Relaxed structures: Pd17PtTe12

A second Pt atom was put on Pd sites at different distances from the first, in Pt-doped Pd3Te2. All runs used one cell of 30 atoms, in which the atoms and the lattice relaxed.

Pd17PtTe12 (Amm2), relaxed in r2SCAN:
{"group": "Amm2", "cell": {"a": 7.953, "b": 11.705, "c": 12.791}, "sites": [["Pd", "2b", 0.5, 0, 0.867], ["Pd", "4c", 0.1817, 0, 0.9958], ["Pd", "4c", 0.3199, 0, 0.6693], ["Pd", "4d", 0, 0.1647, 0.2994], ["Pd", "4e", 0.5, 0.1635, 0.3679], ["Pd", "8f", 0.1812, 0.1684, 0.4955], ["Pd", "8f", 0.3184, 0.1671, 0.1716], ["Pt", "2a", 0, 0, 0.7999], ["Te", "2a", 0, 0, 0.5919], ["Te", "2b", 0.5, 0, 0.0756], ["Te", "4c", 0.2489, 0, 0.3337], ["Te", "4d", 0, 0.1663, 0.0923], ["Te", "4e", 0.5, 0.167, 0.5746], ["Te", "8f", 0.2476, 0.165, 0.8328]]}

Pd17PtTe12 (Amm2), relaxed in PBEsol:
{"group": "Amm2", "cell": {"a": 7.896, "b": 11.644, "c": 12.532}, "sites": [["Pd", "2b", 0.5, 0, 0.8657], ["Pd", "4c", 0.1841, 0, 0.9973], ["Pd", "4c", 0.3171, 0, 0.6684], ["Pd", "4d", 0, 0.1652, 0.3009], ["Pd", "4e", 0.5, 0.164, 0.3662], ["Pd", "8f", 0.1838, 0.1681, 0.4971], ["Pd", "8f", 0.316, 0.167, 0.1698], ["Pt", "2a", 0, 0, 0.8012], ["Te", "2a", 0, 0, 0.5908], ["Te", "2b", 0.5, 0, 0.0761], ["Te", "4c", 0.2491, 0, 0.3336], ["Te", "4d", 0, 0.1664, 0.0916], ["Te", "4e", 0.5, 0.1669, 0.5754], ["Te", "8f", 0.2488, 0.166, 0.833]]}

Pd8PtTe6 (Cm), close pair, relaxed in r2SCAN:
{"group": "Cm", "cell": {"a": 12.797, "b": 11.722, "c": 7.944, "beta": 90.19}, "sites": [["Pd", "2a", 0.0033, 0, 0.0613], ["Pd", "2a", 0.133, 0, 0.7516], ["Pd", "2a", 0.3298, 0, 0.5687], ["Pd", "2a", 0.3305, 0, 0.9289], ["Pd", "4b", 0.0041, 0.3341, 0.4325], ["Pd", "4b", 0.0056, 0.3302, 0.0698], ["Pd", "4b", 0.1317, 0.3362, 0.7506], ["Pd", "4b", 0.2008, 0.3354, 0.2516], ["Pd", "4b", 0.3275, 0.3318, 0.5703], ["Pd", "4b", 0.3291, 0.3344, 0.9328], ["Pt", "2a", 0.0075, 0, 0.4237], ["Pt", "2a", 0.201, 0, 0.2487], ["Te", "2a", 0.1661, 0.5, 0.4999], ["Te", "2a", 0.1672, 0.5, 0.0014], ["Te", "2a", 0.4079, 0, 0.248], ["Te", "2a", 0.4246, 0.5, 0.7446], ["Te", "4b", 0.1651, 0.1645, 0.4981], ["Te", "4b", 0.1675, 0.1662, 0.0018], ["Te", "4b", 0.408, 0.3335, 0.2531], ["Te", "4b", 0.425, 0.1669, 0.751]]}

Pd8PtTe6 (Cm), close pair, relaxed in PBEsol:
{"group": "Cm", "cell": {"a": 12.523, "b": 11.66, "c": 7.898, "beta": 90.05}, "sites": [["Pd", "2a", 0.0024, 0, 0.0644], ["Pd", "2a", 0.1344, 0, 0.7509], ["Pd", "2a", 0.331, 0, 0.5665], ["Pd", "2a", 0.3318, 0, 0.9321], ["Pd", "4b", 0.0024, 0.3336, 0.4337], ["Pd", "4b", 0.0033, 0.3316, 0.0657], ["Pd", "4b", 0.1339, 0.3357, 0.7498], ["Pd", "4b", 0.199, 0.3348, 0.2508], ["Pd", "4b", 0.3305, 0.333, 0.9344], ["Pd", "4b", 0.3308, 0.3344, 0.5663], ["Pt", "2a", 0.0041, 0, 0.4329], ["Pt", "2a", 0.1987, 0, 0.2505], ["Te", "2a", 0.1659, 0.5, 0.4994], ["Te", "2a", 0.1668, 0.5, 0.0006], ["Te", "2a", 0.4086, 0, 0.2485], ["Te", "2a", 0.424, 0.5, 0.7504], ["Te", "4b", 0.1659, 0.1665, 0.4994], ["Te", "4b", 0.1673, "1/6", 0.001], ["Te", "4b", 0.4085, 0.3332, 0.2513], ["Te", "4b", 0.4243, 0.1668, 0.7497]]}

Pd8PtTe6 (Pm), middle pair, relaxed in r2SCAN:
{"group": "Pm", "cell": {"a": 8.666, "b": 7.959, "c": 8.667, "beta": 94.98}, "sites": [["Pd", "1a", 0.2009, 0, 0.1325], ["Pd", "1a", 0.5317, 0, 0.4638], ["Pd", "1a", 0.8697, 0, 0.8018], ["Pd", "1b", 0.1334, 0.5, 0.1999], ["Pd", "2c", 0.0048, 0.1817, 0.3285], ["Pd", "2c", 0.3291, 0.3192, 0.0042], ["Pd", "2c", 0.3369, 0.1801, 0.6642], ["Pd", "2c", 0.6642, 0.3185, 0.3388], ["Pd", "2c", 0.669, 0.1801, 0.9964], ["Pd", "2c", 0.9945, 0.3185, 0.6692], ["Pt", "1b", 0.4653, 0.5, 0.5312], ["Pt", "1b", 0.8022, 0.5, 0.8681], ["Te", "1a", 0.0746, 0, 0.5913], ["Te", "1a", 0.4071, 0, 0.9262], ["Te", "1a", 0.742, 0, 0.2587], ["Te", "1b", 0.2591, 0.5, 0.7402], ["Te", "1b", 0.5931, 0.5, 0.0742], ["Te", "1b", 0.9265, 0.5, 0.4068], ["Te", "2c", 0.3346, 0.2531, 0.3348], ["Te", "2c", 0.6655, 0.2552, 0.6679], ["Te", "2c", 0.9985, 0.2531, 0.9987]]}

Pd8PtTe6 (Pm), middle pair, relaxed in PBEsol:
{"group": "Pm", "cell": {"a": 8.554, "b": 7.902, "c": 8.554, "beta": 94.09}, "sites": [["Pd", "1a", 0.8015, 0, 0.8651], ["Pd", "1b", 0.1966, 0.5, 0.1319], ["Pd", "1b", 0.5346, 0.5, 0.4699], ["Pd", "1b", 0.8661, 0.5, 0.8006], ["Pd", "2c", 0.002, 0.3171, 0.3318], ["Pd", "2c", 0.3324, 0.184, 0.0042], ["Pd", "2c", 0.3349, 0.3171, 0.6647], ["Pd", "2c", 0.6625, 0.184, 0.3343], ["Pd", "2c", 0.6699, 0.316, 0.9968], ["Pd", "2c", 0.9974, 0.1835, 0.6693], ["Pt", "1a", 0.1335, 0, 0.1969], ["Pt", "1a", 0.4697, 0, 0.5332], ["Te", "1a", 0.2585, 0, 0.7423], ["Te", "1a", 0.5925, 0, 0.0742], ["Te", "1a", 0.9244, 0, 0.4082], ["Te", "1b", 0.075, 0.5, 0.5916], ["Te", "1b", 0.4092, 0.5, 0.9247], ["Te", "1b", 0.742, 0.5, 0.2575], ["Te", "2c", 0.0006, 0.2481, 0.0005], ["Te", "2c", 0.3324, 0.2471, 0.3343], ["Te", "2c", 0.6661, 0.2481, 0.6661]]}

Pd8PtTe6 (P1), far pair, relaxed in r2SCAN:
30
Lattice="-0.0008 0.0169 7.9471 5.8626 6.399 0.0129 -5.8566 6.3934 0.0141" pbc="T T T"
Te -5.821 6.378 0.029
Te -1.972 6.375 0.037
Te 1.939 6.394 0.015
Pd 3.934 8.478 0.521
Pd -3.919 8.463 0.57
Pd -0.001 8.46 0.566
Te 0.005 3.315 2.02
Pt -3.908 5.975 2.016
Pd 0.023 5.967 2.014
Pd 3.884 5.957 1.983
Te -1.952 9.713 1.993
Te 1.956 9.708 2.029
Pt 3.926 8.443 3.39
Pd -3.875 8.492 3.465
Pd -0.037 8.482 3.452
Te 0.001 0.032 3.956
Te -1.97 6.401 3.975
Te 1.972 6.441 3.974
Pd -3.907 4.316 4.547
Pd 0.002 4.344 4.541
Pd 3.914 4.345 4.516
Te -1.947 3.095 5.938
Te 1.956 3.12 5.975
Pd -3.908 6.842 5.976
Pd 0.043 6.853 5.973
Pd 3.863 6.852 5.989
Te 0.002 9.5 5.982
Pd -3.888 4.302 7.409
Pd -0.019 4.332 7.424
Pd 3.919 4.339 7.403

Pd8PtTe6 (P1), far pair, relaxed in PBEsol:
30
Lattice="-0.0003 0.007 7.8985 5.8315 6.2628 0.0056 -5.8292 6.2607 0.006" pbc="T T T"
Te -1.952 6.247 0.019
Te -5.814 6.251 0.011
Te 1.935 6.263 0.007
Pd -3.887 8.308 0.527
Pd -0.015 8.308 0.524
Pd 3.907 8.316 0.525
Te 0.012 3.236 1.988
Pt -3.896 5.863 1.99
Pd 0.022 5.861 1.988
Pd 3.868 5.86 1.98
Te -1.945 9.505 1.973
Te 1.939 9.487 1.992
Pd -3.866 8.324 3.439
Pd -0.03 8.321 3.432
Pt 3.908 8.302 3.427
Te 0.004 0.015 3.943
Te -1.95 6.264 3.946
Te 1.946 6.288 3.95
Pd -3.865 4.189 4.483
Pd -0.017 4.209 4.477
Pd 3.89 4.227 4.47
Te -1.939 3.038 5.935
Te 1.946 3.047 5.925
Pd -3.887 6.668 5.927
Pd 0.027 6.676 5.926
Pd 3.851 6.681 5.938
Te 0 9.301 5.926
Pd -3.89 4.196 7.374
Pd 0.002 4.216 7.384
Pd 3.894 4.218 7.374
